YSb5O12 (R-3m)

This crystal was derived from LaSb5O12 (R-3m) by replacing La by Y.

How was it computed?
We optimised the atoms and lattice with plane-wave PBEsol in Quantum ESPRESSO, keeping the symmetry. We then ran the hybrid HSE06@PBE (GPAW) on the result. For comparison we relaxed it with the machine-learned potential MACE-MPA-0.

Computing times, on virtual CPUs of a shared server
Method | k-points | One run
PBEsol (Quantum ESPRESSO) | 4×4×4 | 1.7 min on 8 CPUs
HSE06@PBE (GPAW) | 2×2×2 | not given
MACE-MPA-0 | n/a | 1 s on 1 CPU
One run is the wall time to compute the 18-atom cell from scratch, at fixed geometry with those k-points, plus any analysis of its bands, orbitals and charges, which differs between methods.

Where are the atoms?
The crystal is trigonal (R-3m). Its primitive cell in POSCAR format:
YSb5O12
1.0
-3.6436 2.1036 5.3193
0 -4.2072 5.3193
3.6436 2.1036 5.3193
O Sb Y
12 5 1
Direct
0.6548 0.0542 0.6548
0.0542 0.6548 0.6548
0.6548 0.6548 0.0542
0.3452 0.9458 0.3452
0.9458 0.3452 0.3452
0.3452 0.3452 0.9458
0.6211 0.2469 0.2469
0.2469 0.6211 0.2469
0.2469 0.2469 0.6211
0.7531 0.3789 0.7531
0.7531 0.7531 0.3789
0.3789 0.7531 0.7531
0.5 0 0.5
0 0.5 0.5
0.5 0.5 0
0.8553 0.8553 0.8553
0.1447 0.1447 0.1447
0.5 0.5 0.5

What does the calculation predict?
Property | Method and value
Band gap (eV) | PBEsol gives 3.14, HSE06@PBE gives 4.46
Formation energy (eV/atom) | PBEsol gives −1.702, MACE-MPA-0 gives −1.853
Volume per atom (Å³) | PBEsol gives 13.59, MACE-MPA-0 gives 14.19
Bulk modulus (GPa) | MACE-MPA-0 gives 94

In PBEsol the gap is indirect; the valence edge is mainly O p.

What is known of its stability?
At 0 K, MACE-MPA-0 finds no imaginary vibration at the zone centre.